Relaxed structures: CdHg3S4

The Cd and Hg atoms of CdHg3S4 were arranged in different patterns on the sites that they share. All patterns used one cell of 16 atoms with 8 of these sites, and the atoms and the lattice relaxed.

CdHg3S4 (Fmm2), relaxed in HSE06 (VASP):
{"group": "Fmm2", "cell": {"a": 8.372, "b": 8.376, "c": 11.847}, "sites": [["Cd", "4a", 0, 0, 0.5], ["Hg", "4a", 0, 0, 0.0001], ["Hg", "8b", 0.25, 0.25, 0.2501], ["S", "8c", 0, 0.249, 0.6244], ["S", "8d", 0.249, 0, 0.3754]]}

CdHg3S4 (Fmm2), relaxed in PBEsol (VASP):
{"group": "Fmm2", "cell": {"a": 8.309, "b": 8.309, "c": 11.749}, "sites": [["Cd", "4a", 0, 0, 0.5], ["Hg", "4a", 0, 0, 0.9999], ["Hg", "8b", 0.25, 0.25, 0.25], ["S", "8c", 0, 0.2486, 0.6243], ["S", "8d", 0.2485, 0, 0.3757]]}

CdHg3S4 (Fmm2), relaxed in r2SCAN (VASP):
{"group": "Fmm2", "cell": {"a": 8.378, "b": 8.379, "c": 11.844}, "sites": [["Cd", "4a", 0, 0, 0.4998], ["Hg", "4a", 0, 0, 0.0002], ["Hg", "8b", 0.25, 0.25, 0.25], ["S", "8c", 0, 0.2483, 0.6242], ["S", "8d", 0.2485, 0, 0.3757]]}

CdHg3S4 (Pmm2), relaxed in HSE06 (VASP):
{"group": "Pmm2", "cell": {"a": 4.188, "b": 8.373, "c": 5.919}, "sites": [["Cd", "1b", 0, 0.5, 0.9977], ["Hg", "1a", 0, 0, 0.9994], ["Hg", "2h", 0.5, 0.2506, 0.4987], ["S", "1c", 0.5, 0, 0.748], ["S", "1d", 0.5, 0.5, 0.7512], ["S", "2g", 0, 0.2512, 0.2475]]}

CdHg3S4 (Pmm2), relaxed in PBEsol (VASP):
{"group": "Pmm2", "cell": {"a": 4.157, "b": 8.307, "c": 5.872}, "sites": [["Cd", "1b", 0, 0.5, 0.9981], ["Hg", "1a", 0, 0, 0.9985], ["Hg", "2h", 0.5, 0.2512, 0.4984], ["S", "1c", 0.5, 0, 0.7475], ["S", "1d", 0.5, 0.5, 0.7531], ["S", "2g", 0, 0.2514, 0.2473]]}

CdHg3S4 (Pmm2), relaxed in r2SCAN (VASP):
{"group": "Pmm2", "cell": {"a": 4.193, "b": 8.376, "c": 5.918}, "sites": [["Cd", "1b", 0, 0.5, 0.9976], ["Hg", "1a", 0, 0, 0.999], ["Hg", "2h", 0.5, 0.251, 0.4983], ["S", "1c", 0.5, 0, 0.7478], ["S", "1d", 0.5, 0.5, 0.7532], ["S", "2g", 0, 0.2517, 0.2472]]}

CdHg3S4 (Amm2), relaxed in HSE06 (VASP):
{"group": "Amm2", "cell": {"a": 4.192, "b": 8.371, "c": 11.841}, "sites": [["Cd", "2b", 0.5, 0, 0.4999], ["Hg", "2b", 0.5, 0, 0.999], ["Hg", "4d", 0, 0.2494, 0.7494], ["S", "2a", 0, 0, 0.1241], ["S", "2a", 0, 0, 0.6232], ["S", "4e", 0.5, 0.2489, 0.3747]]}

CdHg3S4 (Pc), relaxed in HSE06 (VASP):
{"group": "Pc", "cell": {"a": 7.251, "b": 8.375, "c": 7.256, "beta": 109.53}, "sites": [["Cd", "2a", 0.4999, 0.1252, 0.0013], ["Hg", "2a", 0.4999, 0.3744, 0.5005], ["Hg", "2a", 0.9989, 0.1246, 0.5007], ["Hg", "2a", 0.999, 0.3748, 0.0002], ["S", "2a", 0.1239, 0.3749, 0.3758], ["S", "2a", 0.1259, 0.1251, 0.8761], ["S", "2a", 0.6233, 0.1235, 0.3748], ["S", "2a", 0.6236, 0.3743, 0.8763]]}

CdHg3S4 (Pc), relaxed in PBEsol (VASP):
{"group": "Pc", "cell": {"a": 7.194, "b": 8.308, "c": 7.198, "beta": 109.48}, "sites": [["Cd", "2a", 0.5001, 0.1251, 0.0013], ["Hg", "2a", 0.4996, 0.3738, 0.5009], ["Hg", "2a", 0.9988, 0.3745, 0.0004], ["Hg", "2a", 0.9989, 0.1242, 0.5007], ["S", "2a", 0.1237, 0.3749, 0.3757], ["S", "2a", 0.1269, 0.1252, 0.876], ["S", "2a", 0.6231, 0.123, 0.374], ["S", "2a", 0.6233, 0.3741, 0.8766]]}

CdHg3S4 (Pc), relaxed in r2SCAN (VASP):
{"group": "Pc", "cell": {"a": 7.253, "b": 8.376, "c": 7.258, "beta": 109.49}, "sites": [["Cd", "2a", 0.5002, 0.1253, 0.0013], ["Hg", "2a", 0.4999, 0.3737, 0.5008], ["Hg", "2a", 0.9986, 0.1243, 0.501], ["Hg", "2a", 0.9989, 0.3747, 0.0002], ["S", "2a", 0.1238, 0.3747, 0.3756], ["S", "2a", 0.1271, 0.1252, 0.8763], ["S", "2a", 0.6228, 0.1227, 0.3737], ["S", "2a", 0.6232, 0.374, 0.8766]]}
